Relaxed structures: ZnTiO3

In ZnTiO3, one Ti atom in 8 was replaced by Mo, Ag or Pb. All runs used one cell of 40 atoms, in which the atoms and the lattice relaxed.

Mo substituting for Ti in ZnTiO3 (R-3), 1 in 8, spin-polarized, relaxed in r2SCAN:
{"group": "R3", "cell": {"a": 10.174, "c": 13.904}, "sites": [["Mo", "3a", 0, 0, 0.6509], ["O", "9b", 0.0077, 0.3221, 0.0788], ["O", "9b", 0.0081, 0.8467, 0.7464], ["O", "9b", 0.0083, 0.8238, 0.0786], ["O", "9b", 0.0178, 0.6743, 0.5877], ["O", "9b", 0.0191, 0.1811, 0.5857], ["O", "9b", 0.1568, 0.4831, 0.588], ["O", "9b", 0.1583, 0.011, 0.254], ["O", "9b", 0.1751, 0.1554, 0.4122], ["Ti", "3a", 0, 0, 0.3541], ["Ti", "9b", 0.1665, 0.8323, 0.979], ["Ti", "9b", 0.1668, 0.3353, 0.6868], ["Zn", "3a", 0, 0, 0.1391], ["Zn", "3a", 0, 0, 0.8648], ["Zn", "9b", 0.0025, 0.5018, 0.8598], ["Zn", "9b", 0.0037, 0.5006, 0.14]]}

Mo substituting for Ti in ZnTiO3 (R-3), 1 in 8, spin-polarized, relaxed in PBEsol:
{"group": "R3", "cell": {"a": 10.139, "c": 13.883}, "sites": [["Mo", "3a", 0, 0, 0.652], ["O", "9b", 0.0069, 0.8475, 0.7474], ["O", "9b", 0.0079, 0.8233, 0.0786], ["O", "9b", 0.008, 0.3225, 0.0786], ["O", "9b", 0.0165, 0.178, 0.5857], ["O", "9b", 0.0183, 0.6755, 0.5878], ["O", "9b", 0.1563, 0.4819, 0.5878], ["O", "9b", 0.1584, 0.0114, 0.2537], ["O", "9b", 0.1752, 0.1558, 0.4119], ["Ti", "3a", 0, 0, 0.3533], ["Ti", "9b", 0.1663, 0.3335, 0.6863], ["Ti", "9b", 0.1665, 0.8324, 0.9794], ["Zn", "3a", 0, 0, 0.1385], ["Zn", "3a", 0, 0, 0.8663], ["Zn", "9b", 0.0036, 0.503, 0.8593], ["Zn", "9b", 0.0039, 0.5003, 0.1401]]}

Mo substituting for Ti in ZnTiO3 (R-3), 1 in 8, spin-polarized, relaxed in r2SCAN+rVV10:
{"group": "R3", "cell": {"a": 10.155, "c": 13.841}, "sites": [["Mo", "3a", 0, 0, 0.6507], ["O", "9b", 0.0079, 0.3223, 0.079], ["O", "9b", 0.008, 0.8467, 0.7467], ["O", "9b", 0.0085, 0.824, 0.0788], ["O", "9b", 0.0178, 0.6746, 0.5875], ["O", "9b", 0.0189, 0.1812, 0.5856], ["O", "9b", 0.157, 0.483, 0.5877], ["O", "9b", 0.1582, 0.0109, 0.2539], ["O", "9b", 0.1753, 0.1556, 0.4124], ["Ti", "3a", 0, 0, 0.3541], ["Ti", "9b", 0.1665, 0.8324, 0.979], ["Ti", "9b", 0.1668, 0.3352, 0.6868], ["Zn", "3a", 0, 0, 0.1391], ["Zn", "3a", 0, 0, 0.8645], ["Zn", "9b", 0.0026, 0.5019, 0.8599], ["Zn", "9b", 0.0036, 0.5005, 0.1399]]}

Ag substituting for Ti in ZnTiO3 (R-3), 1 in 8, spin-polarized, relaxed in r2SCAN:
{"group": "R3", "cell": {"a": 10.189, "c": 13.909}, "sites": [["Ag", "3a", 0, 0, 0.6524], ["O", "9b", 0.0075, 0.3213, 0.0788], ["O", "9b", 0.008, 0.8432, 0.7492], ["O", "9b", 0.0082, 0.8236, 0.0785], ["O", "9b", 0.0174, 0.6733, 0.5877], ["O", "9b", 0.0216, 0.19, 0.5833], ["O", "9b", 0.1577, 0.4839, 0.5888], ["O", "9b", 0.1581, 0.0113, 0.2538], ["O", "9b", 0.1752, 0.1547, 0.4116], ["Ti", "3a", 0, 0, 0.3534], ["Ti", "9b", 0.1666, 0.3363, 0.6863], ["Ti", "9b", 0.1667, 0.8321, 0.9792], ["Zn", "3a", 0, 0, 0.1387], ["Zn", "3a", 0, 0, 0.8619], ["Zn", "9b", 0.002, 0.5021, 0.861], ["Zn", "9b", 0.0056, 0.5009, 0.1396]]}

Ag substituting for Ti in ZnTiO3 (R-3), 1 in 8, spin-polarized, relaxed in PBEsol:
{"group": "R3", "cell": {"a": 10.168, "c": 13.864}, "sites": [["Ag", "3a", 0, 0, 0.6525], ["O", "9b", 0.0078, 0.3214, 0.0789], ["O", "9b", 0.0079, 0.8433, 0.7494], ["O", "9b", 0.0083, 0.8237, 0.0786], ["O", "9b", 0.0174, 0.6734, 0.5877], ["O", "9b", 0.0217, 0.1901, 0.5832], ["O", "9b", 0.1578, 0.4838, 0.5888], ["O", "9b", 0.158, 0.0112, 0.2537], ["O", "9b", 0.1754, 0.1546, 0.4115], ["Ti", "3a", 0, 0, 0.353], ["Ti", "9b", 0.1667, 0.3364, 0.6861], ["Ti", "9b", 0.1669, 0.8321, 0.9795], ["Zn", "3a", 0, 0, 0.1385], ["Zn", "3a", 0, 0, 0.8619], ["Zn", "9b", 0.0019, 0.5022, 0.8613], ["Zn", "9b", 0.0059, 0.501, 0.1393]]}

Ag substituting for Ti in ZnTiO3 (R-3), 1 in 8, spin-polarized, relaxed in r2SCAN+rVV10:
{"group": "R3", "cell": {"a": 10.168, "c": 13.844}, "sites": [["Ag", "3a", 0, 0, 0.6523], ["O", "9b", 0.0077, 0.3214, 0.079], ["O", "9b", 0.0078, 0.8433, 0.7494], ["O", "9b", 0.0084, 0.8238, 0.0787], ["O", "9b", 0.0175, 0.6736, 0.5875], ["O", "9b", 0.0213, 0.1898, 0.5833], ["O", "9b", 0.1579, 0.4838, 0.5884], ["O", "9b", 0.1579, 0.0111, 0.2537], ["O", "9b", 0.1754, 0.1549, 0.4119], ["Ti", "3a", 0, 0, 0.3535], ["Ti", "9b", 0.1667, 0.3361, 0.6863], ["Ti", "9b", 0.1669, 0.8323, 0.9792], ["Zn", "3a", 0, 0, 0.1387], ["Zn", "3a", 0, 0, 0.8617], ["Zn", "9b", 0.002, 0.5023, 0.8611], ["Zn", "9b", 0.0055, 0.5008, 0.1395]]}

Ag substituting for Ti in ZnTiO3 (R-3), 1 in 8, spin-polarized, relaxed in HSE06:
{"group": "R3", "cell": {"a": 10.18, "c": 13.952}, "sites": [["Ag", "3a", 0, 0, 0.6536], ["O", "9b", 0.0074, 0.3204, 0.078], ["O", "9b", 0.0075, 0.8222, 0.0777], ["O", "9b", 0.0093, 0.8447, 0.748], ["O", "9b", 0.0185, 0.6732, 0.5883], ["O", "9b", 0.0215, 0.1882, 0.5847], ["O", "9b", 0.1564, 0.4831, 0.5896], ["O", "9b", 0.1586, 0.0126, 0.2546], ["O", "9b", 0.1747, 0.1537, 0.4107], ["Ti", "3a", 0, 0, 0.3524], ["Ti", "9b", 0.1663, 0.3364, 0.6853], ["Ti", "9b", 0.1664, 0.8318, 0.9801], ["Zn", "3a", 0, 0, 0.1377], ["Zn", "3a", 0, 0, 0.8632], ["Zn", "9b", 0.0021, 0.5023, 0.8619], ["Zn", "9b", 0.0059, 0.501, 0.1388]]}

Pb substituting for Ti in ZnTiO3 (R-3), 1 in 8, relaxed in r2SCAN:
{"group": "R3", "cell": {"a": 10.246, "c": 13.938}, "sites": [["O", "9b", 0.0073, 0.3208, 0.0781], ["O", "9b", 0.0104, 0.8254, 0.0815], ["O", "9b", 0.013, 0.8458, 0.7479], ["O", "9b", 0.0172, 0.6728, 0.5903], ["O", "9b", 0.0225, 0.1989, 0.5806], ["O", "9b", 0.158, 0.0125, 0.2545], ["O", "9b", 0.16, 0.4883, 0.5909], ["O", "9b", 0.1741, 0.1538, 0.4128], ["Pb", "3a", 0, 0, 0.6385], ["Ti", "3a", 0, 0, 0.3544], ["Ti", "9b", 0.167, 0.3353, 0.9796], ["Ti", "9b", 0.1715, 0.3436, 0.6878], ["Zn", "3a", 0, 0, 0.1409], ["Zn", "3a", 0, 0, 0.8601], ["Zn", "9b", 0.0013, 0.4995, 0.1372], ["Zn", "9b", 0.0063, 0.505, 0.8607]]}

Pb substituting for Ti in ZnTiO3 (R-3), 1 in 8, relaxed in PBEsol:
{"group": "R3", "cell": {"a": 10.228, "c": 13.894}, "sites": [["O", "9b", 0.0073, 0.321, 0.078], ["O", "9b", 0.0109, 0.8257, 0.0818], ["O", "9b", 0.0132, 0.8456, 0.7482], ["O", "9b", 0.0172, 0.6727, 0.5906], ["O", "9b", 0.023, 0.2002, 0.5801], ["O", "9b", 0.1577, 0.0124, 0.2545], ["O", "9b", 0.1603, 0.4885, 0.5912], ["O", "9b", 0.1744, 0.1537, 0.4128], ["Pb", "3a", 0, 0, 0.638], ["Ti", "3a", 0, 0, 0.3541], ["Ti", "9b", 0.1668, 0.3355, 0.98], ["Ti", "9b", 0.1721, 0.3445, 0.6876], ["Zn", "3a", 0, 0, 0.1408], ["Zn", "3a", 0, 0, 0.8597], ["Zn", "9b", 0.0013, 0.4997, 0.1366], ["Zn", "9b", 0.0064, 0.5054, 0.861]]}

Pb substituting for Ti in ZnTiO3 (R-3), 1 in 8, relaxed in r2SCAN+rVV10:
{"group": "R3", "cell": {"a": 10.225, "c": 13.869}, "sites": [["O", "9b", 0.0076, 0.321, 0.0784], ["O", "9b", 0.0106, 0.8256, 0.0817], ["O", "9b", 0.013, 0.8461, 0.7481], ["O", "9b", 0.0174, 0.6732, 0.5901], ["O", "9b", 0.0222, 0.1991, 0.5807], ["O", "9b", 0.1578, 0.0124, 0.2544], ["O", "9b", 0.1601, 0.4882, 0.5906], ["O", "9b", 0.1743, 0.1541, 0.4132], ["Pb", "3a", 0, 0, 0.6379], ["Ti", "3a", 0, 0, 0.3545], ["Ti", "9b", 0.1669, 0.3351, 0.9797], ["Ti", "9b", 0.1715, 0.3434, 0.6878], ["Zn", "3a", 0, 0, 0.1407], ["Zn", "3a", 0, 0, 0.8597], ["Zn", "9b", 0.0009, 0.4993, 0.1371], ["Zn", "9b", 0.0065, 0.5053, 0.8608]]}

Pb substituting for Ti in ZnTiO3 (R-3), 1 in 8, relaxed in HSE06:
{"group": "R3", "cell": {"a": 10.236, "c": 13.982}, "sites": [["O", "9b", 0.0069, 0.3199, 0.0773], ["O", "9b", 0.0099, 0.8242, 0.0806], ["O", "9b", 0.014, 0.8464, 0.747], ["O", "9b", 0.0177, 0.6722, 0.5911], ["O", "9b", 0.0232, 0.1972, 0.5813], ["O", "9b", 0.1584, 0.0135, 0.2553], ["O", "9b", 0.1589, 0.4875, 0.5918], ["O", "9b", 0.1737, 0.1527, 0.4118], ["Pb", "3a", 0, 0, 0.6402], ["Ti", "3a", 0, 0, 0.3535], ["Ti", "9b", 0.1671, 0.3353, 0.9805], ["Ti", "9b", 0.1715, 0.3437, 0.6869], ["Zn", "3a", 0, 0, 0.14], ["Zn", "3a", 0, 0, 0.8613], ["Zn", "9b", 0.0019, 0.4998, 0.1365], ["Zn", "9b", 0.0061, 0.5045, 0.8615]]}
